Relaxed structures: MgHgSe2

One point defect at a time was put into strained MgHgSe2: Mg vacancy; Hg vacancy. The perfect cell has 36 atoms. Its lattice was held, and the atoms relaxed.

MgHgSe2 (Cm), under +2% of biaxial strain in the (10-10) plane ({211} on the underlying cubic axes), relaxed in LDA (VASP):
{"group": "Cm", "cell": {"a": 7.205, "b": 4.339, "c": 7.318, "beta": 107.88}, "sites": [["Hg", "2a", 0.4958, 0, 0.4957], ["Mg", "2a", 0.0003, 0, 0.0047], ["Se", "2a", 0.3742, 0, 0.1152], ["Se", "2a", 0.3797, 0.5, 0.6343]]}

A neutral Mg vacancy in MgHgSe2 (Cm), under +2% of biaxial strain in the (10-10) plane ({211} on the underlying cubic axes), 36-atom cell, relaxed in LDA (VASP):
35
Lattice="6.5079 6.9788 -1.2772 -6.5079 6.9788 -1.2772 0 6.8574 9.529" pbc="T T T"
Mg -2.204 7.035 -1.227
Mg 2.204 7.035 -1.227
Se -4.434 7.679 -0.191
Se 4.434 7.679 -0.191
Hg 0 10.45 -0.241
Se 0 7.805 -0.101
Hg -4.306 10.239 -0.126
Hg 4.306 10.239 -0.126
Se -2.175 11.368 1.042
Se 2.175 11.368 1.042
Se 0 14.732 2.212
Se 0 4.369 2.275
Mg -4.338 7.015 2.257
Mg 0 6.979 2.336
Mg 4.338 7.015 2.257
Se -2.174 7.739 3.515
Se 2.174 7.739 3.515
Hg -2.17 10.384 3.492
Hg 2.17 10.384 3.492
Hg 0 3.439 4.745
Se -4.337 11.331 4.695
Se 0 11.329 4.697
Se 4.337 11.331 4.695
Mg 0 13.95 4.665
Se -2.165 14.701 5.841
Se 2.165 14.701 5.841
Hg -2.065 17.357 5.942
Hg 2.065 17.357 5.942
Mg -2.121 6.977 5.994
Mg 2.121 6.977 5.994
Se 0 18.549 6.994
Hg 0 10.148 7.098
Se 0 7.595 7.27
Se -2.149 11.271 8.262
Se 2.149 11.271 8.262

A neutral Hg vacancy in MgHgSe2 (Cm), under +2% of biaxial strain in the (10-10) plane ({211} on the underlying cubic axes), 36-atom cell, relaxed in LDA (VASP):
35
Lattice="6.5079 6.9788 -1.2772 -6.5079 6.9788 -1.2772 0 6.8574 9.529" pbc="T T T"
Hg -0.003 10.444 -0.244
Se 4.339 7.749 -0.115
Se -4.335 7.776 -0.111
Se -0.004 7.776 -0.111
Hg 4.339 10.397 -0.107
Hg 2.172 3.466 1.034
Se -2.169 11.337 1.059
Se 2.156 11.34 1.077
Se -0.005 14.739 2.232
Mg -4.355 6.981 2.33
Mg 0.017 6.981 2.33
Mg 4.339 6.974 2.344
Se 0.013 4.361 2.354
Se -2.169 7.691 3.517
Se 2.174 7.76 3.51
Hg -2.169 10.335 3.522
Hg 2.29 10.439 3.593
Hg 6.388 10.439 3.593
Se -4.344 11.322 4.66
Se 0.006 11.322 4.66
Mg 4.339 13.848 4.698
Mg -4.255 13.953 4.706
Mg -0.083 13.953 4.706
Se 4.339 11.266 4.978
Se 2.159 14.685 5.817
Se -2.169 14.803 5.831
Hg 2.064 17.357 5.886
Se -0.194 18.204 6.849
Se 0.01 7.706 7.094
Hg 0.106 10.378 7.163
Se 2.364 11.225 8.126
Se -2.169 11.256 8.247
Mg -6.49 13.806 8.241
Mg 2.152 13.806 8.241
Mg -2.169 13.891 8.166
